Relaxed structures: CuAlO2

In CuAlO2, one Al atom in 8 was replaced by Co, As or Se. All runs used one cell of 32 atoms, in which the atoms and the lattice relaxed.

Co substituting for Al in CuAlO2 (P63/mmc), 1 in 8, relaxed in HSE06:
{"group": "P-3m1", "cell": {"a": 5.704, "c": 11.284}, "sites": [["Al", "1b", 0, 0, 0.5], ["Al", "3e", 0, 0.5, 0], ["Al", "3f", 0, 0.5, 0.5], ["Co", "1a", 0, 0, 0], ["Cu", "2d", "1/3", "2/3", 0.75], ["Cu", "6i", 0.1653, 0.3306, 0.2497], ["O", "2d", "1/3", "2/3", 0.585], ["O", "2d", "1/3", "2/3", 0.9146], ["O", "6i", 0.1666, 0.3332, 0.4147], ["O", "6i", 0.1677, 0.3355, 0.0852]]}

Co substituting for Al in CuAlO2 (P63/mmc), 1 in 8, relaxed in PBEsol:
{"group": "P-3m1", "cell": {"a": 5.689, "c": 11.263}, "sites": [["Al", "1b", 0, 0, 0.5], ["Al", "3e", 0, 0.5, 0], ["Al", "3f", 0, 0.5, 0.5], ["Co", "1a", 0, 0, 0], ["Cu", "2d", "1/3", "2/3", 0.7501], ["Cu", "6i", 0.1647, 0.3294, 0.2495], ["O", "2d", "1/3", "2/3", 0.5856], ["O", "2d", "1/3", "2/3", 0.9143], ["O", "6i", 0.1666, 0.3332, 0.414], ["O", "6i", 0.1679, 0.3358, 0.0862]]}

Co substituting for Al in CuAlO2 (P63/mmc), 1 in 8, relaxed in r2SCAN:
{"group": "P-3m1", "cell": {"a": 5.685, "c": 11.291}, "sites": [["Al", "1b", 0, 0, 0.5], ["Al", "3e", 0, 0.5, 0], ["Al", "3f", 0, 0.5, 0.5], ["Co", "1a", 0, 0, 0], ["Cu", "2d", "1/3", "2/3", 0.75], ["Cu", "6i", 0.165, 0.33, 0.2497], ["O", "2d", "1/3", "2/3", 0.5852], ["O", "2d", "1/3", "2/3", 0.9146], ["O", "6i", 0.1666, 0.3332, 0.4146], ["O", "6i", 0.1685, 0.337, 0.0859]]}

As substituting for Al in CuAlO2 (P63/mmc), 1 in 8, relaxed in HSE06:
{"group": "P-3m1", "cell": {"a": 5.822, "c": 11.318}, "sites": [["Al", "1b", 0, 0, 0.5], ["Al", "3e", 0, 0.5, 0], ["Al", "3f", 0, 0.5, 0.5], ["As", "1a", 0, 0, 0], ["Cu", "2d", "1/3", "2/3", 0.7488], ["Cu", "6i", 0.1715, 0.343, 0.2524], ["O", "2d", "1/3", "2/3", 0.584], ["O", "2d", "1/3", "2/3", 0.913], ["O", "6i", 0.1666, 0.3332, 0.4165], ["O", "6i", 0.1802, 0.3603, 0.0886]]}

As substituting for Al in CuAlO2 (P63/mmc), 1 in 8, relaxed in PBEsol:
{"group": "P-3m1", "cell": {"a": 5.807, "c": 11.3}, "sites": [["Al", "1b", 0, 0, 0.5], ["Al", "3e", 0, 0.5, 0], ["Al", "3f", 0, 0.5, 0.5], ["As", "1a", 0, 0, 0], ["Cu", "2d", "1/3", "2/3", 0.7489], ["Cu", "6i", 0.1725, 0.345, 0.2527], ["O", "2d", "1/3", "2/3", 0.5847], ["O", "2d", "1/3", "2/3", 0.9128], ["O", "6i", 0.1666, 0.3332, 0.4161], ["O", "6i", 0.1804, 0.3609, 0.0897]]}

As substituting for Al in CuAlO2 (P63/mmc), 1 in 8, relaxed in r2SCAN:
{"group": "P-3m1", "cell": {"a": 5.801, "c": 11.328}, "sites": [["Al", "1b", 0, 0, 0.5], ["Al", "3e", 0, 0.5, 0], ["Al", "3f", 0, 0.5, 0.5], ["As", "1a", 0, 0, 0], ["Cu", "2d", "1/3", "2/3", 0.7488], ["Cu", "6i", 0.1723, 0.3447, 0.2526], ["O", "2d", "1/3", "2/3", 0.5843], ["O", "2d", "1/3", "2/3", 0.913], ["O", "6i", 0.1666, 0.3333, 0.4164], ["O", "6i", 0.1807, 0.3614, 0.0892]]}

Se substituting for Al in CuAlO2 (P63/mmc), 1 in 8, spin-polarized, relaxed in HSE06:
{"group": "P-3m1", "cell": {"a": 5.868, "c": 11.247}, "sites": [["Al", "1b", 0, 0, 0.5], ["Al", "3e", 0, 0.5, 0], ["Al", "3f", 0, 0.5, 0.5], ["Cu", "2d", "1/3", "2/3", 0.7471], ["Cu", "6i", 0.171, 0.3419, 0.2506], ["O", "2d", "1/3", "2/3", 0.5826], ["O", "2d", "1/3", "2/3", 0.9101], ["O", "6i", 0.1663, 0.3326, 0.4161], ["O", "6i", 0.1841, 0.3683, 0.0853], ["Se", "1a", 0, 0, 0]]}

Se substituting for Al in CuAlO2 (P63/mmc), 1 in 8, spin-polarized, relaxed in PBEsol (doubtful):
{"group": "P-3m1", "cell": {"a": 5.834, "c": 11.279}, "sites": [["Al", "1b", 0, 0, 0.5], ["Al", "3e", 0, 0.5, 0], ["Al", "3f", 0, 0.5, 0.5], ["Cu", "2d", "1/3", "2/3", 0.7481], ["Cu", "6i", 0.1728, 0.3456, 0.2521], ["O", "2d", "1/3", "2/3", 0.584], ["O", "2d", "1/3", "2/3", 0.9113], ["O", "6i", 0.1664, 0.3329, 0.4161], ["O", "6i", 0.1839, 0.3678, 0.0883], ["Se", "1a", 0, 0, 0]]}

Se substituting for Al in CuAlO2 (P63/mmc), 1 in 8, spin-polarized, relaxed in r2SCAN:
{"group": "P-3m1", "cell": {"a": 5.848, "c": 11.263}, "sites": [["Al", "1b", 0, 0, 0.5], ["Al", "3e", 0, 0.5, 0], ["Al", "3f", 0, 0.5, 0.5], ["Cu", "2d", "1/3", "2/3", 0.7475], ["Cu", "6i", 0.1715, 0.343, 0.2511], ["O", "2d", "1/3", "2/3", 0.583], ["O", "2d", "1/3", "2/3", 0.9104], ["O", "6i", 0.1664, 0.3327, 0.4161], ["O", "6i", 0.1852, 0.3704, 0.0867], ["Se", "1a", 0, 0, 0]]}
